Monoclinic InBiV2O8 from first principles

InBiV2O8 was modelled from BiVO4 (C2/c) by making a 2 + 2 superlattice of Bi and In (001) planes.

How was it computed?
Structure relaxed by r2SCAN in the program VASP. Also run on that structure: the hybrid HSE06 (VASP). Relaxed separately: PBEsol (GPAW).

Computing times, on virtual CPUs of a shared Intel Xeon server
Method | k-points | One run
r2SCAN (VASP) | 4×4×2 | not given
PBEsol (GPAW) | 4×4×2 | 5.7 min on 8 CPUs
MS0 (VASP) | 4×4×2 | not given
HSE06 (VASP) | 2×2×1 | not given
sX-LDA (VASP) | 2×2×1 | not given
HSE06+BSE (VASP) | 4×4×2 | not given
One run is the wall time to compute the 24-atom cell from scratch, at fixed geometry with those k-points, plus any analysis of its bands, orbitals and charges, which differs between methods. The time of a method with +BSE in its name includes its semilocal bands and screening, but not the run whose gap it borrows.

Spin-orbit coupling is left out of the properties listed below, though the crystal holds Bi. Optical values are for the mean permittivity over polarisations, from direct transitions, broadened by 0.1 eV or more, and lack excitons, local fields and phonons. They have a k-mesh of their own (6×6×4), which can leave them a few per cent off. For HSE06 they come from the transitions of r2SCAN, all moved by the difference between the direct gaps, which can jump by a few tenths of an eV where that gap changes its k-point or its bands. The onset of absorption is not the band gap. In tests on known crystals, it was typically 23% too low in PBEsol and 8% too low in r2SCAN, but 9% too high with the hybrid HSE06. In tests on transparent crystals, the index at 589 nm was typically 11% too high in PBEsol and 6% too high in r2SCAN, and 3 or 4% off with the hybrid HSE06.

Where are the atoms?
{"space_group": "P2/c (No. 13)", "abc_angstrom": [5.066, 11.242, 4.99], "angles": [90, 90.56, 90], "sites": [["O", "4g", 0.2561, 0.0383, 0.5823], ["O", "4g", 0.253, 0.554, 0.3796], ["O", "4g", 0.1526, 0.196, 0.9943], ["O", "4g", 0.6413, 0.2809, 0.0146], ["V", "2e", 0, 0.1118, 0.75], ["V", "2f", 0.5, 0.6394, 0.25], ["In", "2f", 0.5, 0.1186, 0.25], ["Bi", "2e", 0, 0.3669, 0.25]]}

What does the calculation predict?
Property | r2SCAN | HSE06 | PBEsol
Band gap (eV) | 1.70 | 2.59 | 1.32
Formation energy (eV/atom) | −2.200 | n/a | −1.983
Volume per atom (Å³) | 11.84 | n/a | 11.70
Onset of strong absorption (10 per μm), in eV | 2.72 | 3.60 | 2.34
Reflectance at 589 nm (%) | 22.4 | 18.1 | 26.9
Refractive index at 589 nm | 2.80 | 2.48 | 3.15

In r2SCAN the gap is indirect; the valence edge is mainly O p; the conduction edge is mainly V d. Excitons were added by the Bethe-Salpeter equation (HSE06+BSE, in VASP), on r2SCAN bands moved rigidly to the gap of HSE06. A supercell's folded zone can make an indirect gap and its exciton count as direct. In tests, such excitons' binding energies lay 10 to 90% above those of published calculations. The ions are held still. In a polar crystal their screening weakens the real binding, at times severalfold if it is well under 1 eV. In HSE06+BSE, the lowest direct exciton's binding energy is 0.61 eV. The binding energy counts from the smallest direct gap, and that exciton is dark or weak.